Crystal record: ScAlSi (I41md)

This crystal was built from YAlSi (I41md) by replacing Y by Sc.

The geometry is from r2SCAN (our DFT code, 500 eV cutoff) under symmetry constraints. Values from PBEsol (our DFT code) follow a separate relaxation.

Computing times, on virtual CPUs of a shared AMD EPYC server
Method | k-points | One run
r2SCAN (our DFT code) | 10×10×10 | 50 s on 1 CPU
PBEsol (our DFT code) | 10×10×10 | 39 s on 1 CPU
M11-L (VASP) | 10×10×10 | not given
r2SCAN+SOC (our DFT code) | 10×10×10 | 2.2 min on 1 CPU
HSE06 (our DFT code) | 10×10×10 | 69 s on 8 CPUs
One run is the wall time to compute the 6-atom cell from scratch, at fixed geometry with those k-points, plus any analysis of its bands, orbitals and charges, which differs between methods.

The plasma energy is the unscreened one, from the bands' slopes on the Fermi surface, which was sampled on a fine grid of its own, and not on the k-mesh. It is not the plasmon's energy, which is shifted by transitions between bands. Among metals that have been measured, Drude fits to optical data mostly come within 10% of such values for simple and noble metals. They are up to about 40% lower for transition metals and their compounds, and lower still for strongly correlated ones. The mean over directions is a root mean square. The product ρλ of resistivity and mean free path follows from the Fermi surface alone, which was sampled on a fine grid of its own, and not on the k-mesh. It assumes one mean free path λ for all electrons, and gives neither ρ nor λ by itself. The smaller it is, the less resistivity a thin film's or wire's surfaces add. As a guide to real films it is rough: among metals that have been measured, fits to resistivity against thickness match it for some, and are larger for most, at times tenfold. The mean over directions is a harmonic one.

data_ScAlSi
_symmetry_space_group_name_H-M 'I41md'
_symmetry_Int_Tables_number 109
_cell_length_a 3.892
_cell_length_b 3.892
_cell_length_c 14.549
_cell_angle_alpha 90
_cell_angle_beta 90
_cell_angle_gamma 90
loop_
_atom_site_label
_atom_site_fract_x
_atom_site_fract_y
_atom_site_fract_z
Al1 0 0 0.3334
Si1 0 0 0.1728
Sc1 0 0 0.7469

Property | Method and value
Formation energy (eV/atom) | r2SCAN gives −0.467, PBEsol gives −0.453
Volume per atom (Å³) | r2SCAN gives 18.37, PBEsol gives 18.04
Drude plasma energy (mean over directions), in eV | r2SCAN gives 1.91, PBEsol gives 2.17
Resistivity times mean free path, ρλ (mean over directions), in 10⁻¹⁶ Ω m² | r2SCAN gives 64.6, PBEsol gives 49.3

It has no band gap in r2SCAN, and the states at the Fermi level are mainly Sc d. It has none in HSE06 either.

At 0 K, r2SCAN finds no imaginary vibration in a supercell of 162 atoms.